Relaxed structures: Ga2SeS

Sheets with different numbers of (0001) layers were taken from layered Ga2SeS, stacked as in the bulk. Each sheet stands free in vacuum, and its atoms and in-plane lattice relaxed.

A sheet of Ga2SeS (P3m1), 2 layers, relaxed in PBE+D3(BJ) (GPAW):
8
Lattice="3.6927 0 0 -1.8464 3.198 0 0 0 25.5558" pbc="T T F"
S 1.846 1.066 6.482
Ga 0 0 7.544
Ga 0 0 9.999
Se 1.846 1.066 11.224
S 0 2.132 14.335
Ga 1.846 1.066 15.393
Ga 1.846 1.066 17.848
Se 0 2.132 19.077
